Relaxed structures: AuIn2

The amount of Ag in AuIn2 was varied, by putting it in place of one Au atom in cells of 24 and 12 atoms. In each cell the atoms and the lattice relaxed.

Ag substituting for Au in AuIn2 (Fm-3m), 12.5% Ag, relaxed in PBEsol (Quantum ESPRESSO):
{"group": "Fm-3m", "cell": {"a": 13.056}, "sites": [["Ag", "4a", 0, 0, 0], ["Au", "4b", 0, 0, 0.5], ["Au", "24d", 0, 0.25, 0.25], ["In", "32f", 0.125, 0.125, 0.125], ["In", "32f", 0.125, 0.125, 0.375]]}

Ag substituting for Au in AuIn2 (Fm-3m), 12.5% Ag, relaxed in PBE (SIESTA):
{"group": "Fm-3m", "cell": {"a": 13.49}, "sites": [["Ag", "4a", 0, 0, 0], ["Au", "4b", 0, 0, 0.5], ["Au", "24d", 0, 0.25, 0.25], ["In", "32f", 0.1249, 0.1249, 0.3751], ["In", "32f", 0.1253, 0.1253, 0.1253]]}

Ag substituting for Au in AuIn2 (Fm-3m), 25% Ag, relaxed in PBEsol (Quantum ESPRESSO):
{"group": "Pm-3m", "cell": {"a": 6.536}, "sites": [["Ag", "1a", 0, 0, 0], ["Au", "3c", 0, 0.5, 0.5], ["In", "8g", 0.2499, 0.2499, 0.2499]]}

Ag substituting for Au in AuIn2 (Fm-3m), 25% Ag, relaxed in r2SCAN (VASP):
{"group": "Pm-3m", "cell": {"a": 6.588}, "sites": [["Ag", "1a", 0, 0, 0], ["Au", "3c", 0, 0.5, 0.5], ["In", "8g", 0.25, 0.25, 0.25]]}

Ag substituting for Au in AuIn2 (Fm-3m), 25% Ag, relaxed in PBE (SIESTA):
{"group": "Pm-3m", "cell": {"a": 6.738}, "sites": [["Ag", "1a", 0, 0, 0], ["Au", "3c", 0, 0.5, 0.5], ["In", "8g", 0.2502, 0.2502, 0.2502]]}
